Relaxed structures: GaAlAs2

The Al and Ga atoms of GaAlAs2 were arranged in different patterns on the sites that they share. All patterns used one cell of 16 atoms with 8 of these sites, and the atoms and the lattice relaxed.

GaAlAs2 (started in P1), Cm order, relaxed in PBEsol (VASP) (doubtful: it relaxed to a cell whose proportions differ from the given one's by over 8%):
{"group": "Cm", "cell": {"a": 13.301, "b": 4.012, "c": 6.946, "beta": 100.05}, "sites": [["Al", "2a", 0.2498, 0.5, 0.2502], ["Al", "2a", 0.5, 0, 0.5003], ["As", "2a", 0.0622, 0.5, 0.187], ["As", "2a", 0.0628, 0, 0.6874], ["As", "2a", 0.3123, 0, 0.4378], ["As", "2a", 0.3127, 0.5, 0.9376], ["Ga", "2a", 0.2502, 0, 0.7505], ["Ga", "2a", 0.5, 0.5, 0.9991]]}

GaAlAs2 (Pm), relaxed in r2SCAN (VASP):
{"group": "Pm", "cell": {"a": 4.013, "b": 4.012, "c": 5.669, "beta": 90.0}, "sites": [["Al", "1a", 0.5, 0, 0.5002], ["As", "1a", 0, 0, 0.7494], ["As", "1b", 0.5006, 0.5, 0.2511], ["Ga", "1b", 0.0008, 0.5, 0.0003]]}

GaAlAs2 (Pm), relaxed in PBEsol (VASP) (doubtful: it relaxed to a cell whose proportions differ from the given one's by over 8%):
{"group": "Pm", "cell": {"a": 4.012, "b": 4.013, "c": 5.67, "beta": 90.01}, "sites": [["Al", "1a", 0.4997, 0, 0.4998], ["As", "1a", 0.9996, 0, 0.2498], ["As", "1b", 0.4996, 0.5, 0.7497], ["Ga", "1b", 0.9997, 0.5, 0.9998]]}

GaAlAs2 (Cm), relaxed in r2SCAN (VASP):
{"group": "Cm", "cell": {"a": 6.949, "b": 4.011, "c": 6.946, "beta": 109.48}, "sites": [["Al", "2a", 0.4998, 0.5, 0.0006], ["As", "2a", 0.3742, 0, 0.1238], ["As", "2a", 0.3749, 0.5, 0.6253], ["Ga", "2a", 0.4995, 0, 0.499]]}
